CuAuAgIn (P4/mmm)

CuAuAgIn was modelled from Au2AgIn (Pmm2; itself made from Ag by substitution) by making a 1 + 1 superlattice of Au and Cu (100) planes (on the ordered crystal's own axes).

How was it computed?
We optimised the atoms and lattice with plane-wave PBEsol in GPAW, keeping the symmetry. For comparison we relaxed it with the machine-learned potential PET-MAD-S 1.6.

Computing times, on virtual CPUs of a shared server
Method | k-points | One run
PBEsol (GPAW) | 8×8×6 | 3 min on 6 CPUs
r2SCAN (VASP) | 8×8×6 | not given
PET-MAD-S 1.6 | n/a | under 1 s on 1 CPU
One run is the wall time to compute the 8-atom cell from scratch, at fixed geometry with those k-points, plus any analysis of its bands, orbitals and charges, which differs between methods.

The cell's proportions changed by 34% as it relaxed. The density of states is a broadened average over interpolated bands, and can be 20% or more from the value at the Fermi level itself. The k-mesh alone can make changes of about 3% in the density of states, so its trend here is hardly resolved.

Where are the atoms?
The crystal is tetragonal (P4/mmm). Its primitive cell in fractional coordinates:
a, b, c = 4.207, 4.207, 7.457 Å; α, β, γ = 90°, 90°, 90°
Ag 0 0.25 0.0258
Ag 0 0.25 0.4742
In 0.5 0.75 0.0165
In 0.5 0.75 0.4835
Cu 0.5 0.25 0.25
Cu 0 0.75 0.25
Au 0.5 0.25 0.75
Au 0 0.7501 0.75

What does the calculation predict?
Property | PBEsol | PET-MAD-S 1.6
Formation energy (eV/atom) | −0.065 | −0.034
Volume per atom (Å³) | 16.50 | 16.94
Bulk modulus (GPa) | n/a | 96
Density of states within 0.4 eV of E_F (states/eV per atom) | 0.28 | n/a

It has no band gap in PBEsol.

What is known of its stability?
At 0 K, PET-MAD-S 1.6 finds it unstable, with imaginary vibration in a supercell of 32 atoms (down to 36i cm⁻¹).